Relaxed structures: CaAl2

The amount of La in CaAl2 was varied, by putting it in place of one Ca atom in cells of 48, 24 and 12 atoms. In each cell the atoms and the lattice relaxed.

La substituting for Ca in CaAl2 (Fd-3m), 6.25% La, relaxed in PBE (Quantum ESPRESSO):
{"group": "F-43m", "cell": {"a": 16.022}, "sites": [["Al", "16e", 0.1875, 0.1875, 0.6875], ["Al", "16e", 0.1879, 0.1879, 0.1879], ["Al", "48h", 0.0624, 0.0624, 0.6868], ["Al", "48h", 0.0625, 0.0625, 0.1872], ["Ca", "4b", 0, 0, 0.5], ["Ca", "16e", 0.1254, 0.1254, 0.3746], ["Ca", "16e", 0.126, 0.126, 0.874], ["Ca", "24g", 0.0001, 0.25, 0.75], ["La", "4a", 0, 0, 0]]}

La substituting for Ca in CaAl2 (Fd-3m), 12.5% La, relaxed in PBE (Quantum ESPRESSO):
{"group": "P-43m", "cell": {"a": 8.028}, "sites": [["Al", "4e", 0.3756, 0.3756, 0.3756], ["Al", "12i", 0.1252, 0.1252, 0.3743], ["Ca", "3c", 0, 0.5, 0.5], ["Ca", "4e", 0.2522, 0.2522, 0.7478], ["La", "1a", 0, 0, 0]]}

La substituting for Ca in CaAl2 (Fd-3m), 25% La, relaxed in PBE (Quantum ESPRESSO):
{"group": "P-4m2", "cell": {"a": 5.68, "c": 8.077}, "sites": [["Al", "4j", 0, 0.2484, 0.6257], ["Al", "4k", 0.2488, 0.5, 0.8745], ["Ca", "1c", 0.5, 0.5, 0.5], ["Ca", "2g", 0, 0.5, 0.255], ["La", "1a", 0, 0, 0]]}
